Relaxed structures: KF

In KF, a fraction x of the F atoms was replaced by H. Every composition used one cell of 8 atoms with 4 of these sites, and the atoms and the lattice relaxed.

KF (Fm-3m), relaxed in PBEsol+D3 (SIESTA):
{"group": "Fm-3m", "cell": {"a": 5.281}, "sites": [["F", "4b", 0, 0, 0.5], ["K", "4a", 0, 0, 0]]}

K2HF (P4/mmm), relaxed in PBEsol (Quantum ESPRESSO):
{"group": "P4/mmm", "cell": {"a": 3.819, "c": 5.388}, "sites": [["F", "1c", 0.5, 0.5, 0], ["H", "1b", 0, 0, 0.5], ["K", "1a", 0, 0, 0], ["K", "1d", 0.5, 0.5, 0.5]]}

K2HF (P4/mmm), relaxed in PBE (VASP):
{"group": "P4/mmm", "cell": {"a": 3.91, "c": 5.517}, "sites": [["F", "1c", 0.5, 0.5, 0], ["H", "1b", 0, 0, 0.5], ["K", "1a", 0, 0, 0], ["K", "1d", 0.5, 0.5, 0.5]]}

K2HF (P4/mmm), relaxed in r2SCAN+rVV10 (VASP):
{"group": "P4/mmm", "cell": {"a": 3.822, "c": 5.396}, "sites": [["F", "1c", 0.5, 0.5, 0], ["H", "1b", 0, 0, 0.5], ["K", "1a", 0, 0, 0], ["K", "1d", 0.5, 0.5, 0.5]]}

K2HF (P4/mmm), relaxed in PBEsol+D3 (SIESTA):
{"group": "P4/mmm", "cell": {"a": 3.812, "c": 5.378}, "sites": [["F", "1c", 0.5, 0.5, 0], ["H", "1b", 0, 0, 0.5], ["K", "1a", 0, 0, 0], ["K", "1d", 0.5, 0.5, 0.5]]}

K4H3F (Pm-3m), relaxed in PBEsol (Quantum ESPRESSO):
{"group": "Pm-3m", "cell": {"a": 5.474}, "sites": [["F", "1a", 0, 0, 0], ["H", "3c", 0, 0.5, 0.5], ["K", "1b", 0.5, 0.5, 0.5], ["K", "3d", 0, 0, 0.5]]}

KH (Fm-3m), relaxed in r2SCAN+rVV10 (VASP):
{"group": "Fm-3m", "cell": {"a": 5.615}, "sites": [["H", "4b", 0, 0, 0.5], ["K", "4a", 0, 0, 0]]}

KH (Fm-3m), relaxed in PBEsol+D3 (SIESTA):
{"group": "Fm-3m", "cell": {"a": 5.568}, "sites": [["H", "4b", 0, 0, 0.5], ["K", "4a", 0, 0, 0]]}
